Relaxed structures: AgCuZnGeTe4

In AgCuZnGeTe4, every Cu atom was replaced by Li, In or Au. Each began in the structure of AgCuZnGeTe4, and the atoms and the lattice relaxed within its symmetry.

AgLiZnGeTe4 (I-4), relaxed in PBEsol (GPAW):
{"group": "I-4", "cell": {"a": 6.039, "c": 12.765}, "sites": [["Ag", "2a", 0, 0, 0], ["Ge", "2c", 0, 0.5, 0.25], ["Li", "2b", 0, 0, 0.5], ["Te", "8g", 0.2441, 0.2493, 0.3712], ["Zn", "2d", 0, 0.5, 0.75]]}

AgInZnGeTe4 (I-4), relaxed in PBEsol (GPAW):
{"group": "I-4", "cell": {"a": 6.453, "c": 12.472}, "sites": [["Ag", "2a", 0, 0, 0], ["Ge", "2c", 0, 0.5, 0.25], ["In", "2b", 0, 0, 0.5], ["Te", "8g", 0.2298, 0.2636, 0.8736], ["Zn", "2d", 0, 0.5, 0.75]]}

AgAuZnGeTe4 (I-4), relaxed in r2SCAN (VASP):
{"group": "I-4", "cell": {"a": 6.172, "c": 12.732}, "sites": [["Ag", "2a", 0, 0, 0], ["Au", "2b", 0, 0, 0.5], ["Ge", "2c", 0, 0.5, 0.25], ["Te", "8g", 0.2447, 0.2501, 0.3711], ["Zn", "2d", 0, 0.5, 0.75]]}

AgAuZnGeTe4 (I-4), relaxed in PBEsol (GPAW):
{"group": "I-4", "cell": {"a": 6.142, "c": 12.512}, "sites": [["Ag", "2a", 0, 0, 0], ["Au", "2b", 0, 0, 0.5], ["Ge", "2c", 0, 0.5, 0.25], ["Te", "8g", 0.2483, 0.2491, 0.3726], ["Zn", "2d", 0, 0.5, 0.75]]}
